Monoclinic Cd4TeSSe2 from first principles

This crystal was built from Cd2SSe (C2/m; itself made from CdSe by substitution) by making a 2 + 2 superlattice of S and Te (100) planes (on the ordered crystal's own axes).

How was it computed?
GPAW relaxed the cell in PBE, with GPAW's PBE PAW data sets, plane waves to 550 eV, Gaussian smearing of 0.1 eV. A copy was also relaxed with the machine-learned potential PET-OMat-S.

Computing times, on virtual CPUs of a shared server
Method | k-points | One run
PBE (GPAW) | 6×4×2 | 2.2 min on 8 CPUs
LAK (VASP) | 6×4×2 | not given
PET-OMat-S | n/a | under 1 s on 1 CPU
One run is the wall time to compute the 16-atom cell from scratch, at fixed geometry with those k-points, plus any analysis of its bands, orbitals and charges, which differs between methods.

A machine-learned potential finds that this structure, once disturbed, distorts and gains at least 49 meV per atom. The formation energy's elemental references include the S8 molecule.

Where are the atoms?
The crystal is monoclinic (P2/m). Its primitive cell in extended XYZ format, in Å:
16
Lattice="0 -4.0363 0 -7.4232 0 0.149 -2.3141 0 -13.3874" pbc="T T T"
Te -2.385 0 -8.432
Te -7.353 0 -4.806
S -1.767 -2.018 -1.572
S -7.971 -2.018 -11.667
Se -6.096 -2.018 -8.303
Se -5.342 0 -1.43
Se -4.395 0 -11.809
Se -3.642 -2.018 -4.936
Cd 0 0 0
Cd -1.157 -2.018 -6.694
Cd -3.712 -2.018 0.074
Cd -4.869 0 -6.619
Cd -3.99 -2.018 -10.025
Cd -2.291 0 -3.184
Cd -7.446 0 -10.055
Cd -5.747 -2.018 -3.213

What is known of its stability?
At 0 K, PET-OMat-S finds it unstable, with imaginary vibration at the zone centre (down to 79i cm⁻¹).

What does the calculation predict?
Formation energy (eV/atom): PBE gives −0.420, PET-OMat-S gives −0.418
Volume per atom (Å³): PBE gives 25.16, PET-OMat-S gives 25.48

It has no band gap in PBE.